Crystal record: KLiB2O4 (I-4)

The starting structure is that of LiBO2 (I-42d), with half of the Li replaced by K in one ordered arrangement.

Method
The geometry is from PBE (Quantum ESPRESSO, 45 Ry cutoff) under symmetry constraints. Single-point runs followed with the hybrid HSE06@PBE (GPAW) and r2SCAN (VASP). Values from the machine-learned potential SevenNet-l3i5 follow a separate relaxation.

Computing times, on virtual CPUs of a shared server
Method | k-points | One run
PBE (Quantum ESPRESSO) | 7×7×7 | 2.7 min on 1 CPU
r2SCAN (VASP) | 7×7×7 | not given
HSE06@PBE (GPAW) | 4×4×4 | not given
SevenNet-l3i5 | n/a | under 1 s on 1 CPU
One run is the wall time to compute the 8-atom cell from scratch, at fixed geometry with those k-points, plus any analysis of its bands, orbitals and charges, which differs between methods.

A machine-learned potential finds that this structure, once disturbed, distorts and gains at least 60 meV per atom.

Structure
data_KLiB2O4
_symmetry_space_group_name_H-M 'I-4'
_symmetry_Int_Tables_number 82
_cell_length_a 4.718
_cell_length_b 4.718
_cell_length_c 6.649
_cell_angle_alpha 90
_cell_angle_beta 90
_cell_angle_gamma 90
loop_
_atom_site_label
_atom_site_fract_x
_atom_site_fract_y
_atom_site_fract_z
Li1 0.5 0 0.25
B1 0 0.5 0.25
B2 0 0 0
O1 0.0935 0.7576 0.1309
K1 0 0 0.5

K has 4 O at 2.43 Å; Li has 4 O at 2.37 Å; B has 4 O at 1.50 to 1.52 Å.

Stability
At 0 K, SevenNet-l3i5 finds it unstable, with imaginary vibration at the zone centre (down to 142i cm⁻¹).

Properties
Method | Band gap (eV) | Formation energy (eV/atom) | Volume per atom (Å³)
PBE | 5.89 | −2.053 | 9.25
HSE06@PBE | 7.61 | n/a | n/a
SevenNet-l3i5 | n/a | −2.081 | 9.29
r2SCAN | 6.55 | n/a | n/a

In PBE the gap is direct; the valence edge is mainly O p; the conduction edge is mainly Li s and O s.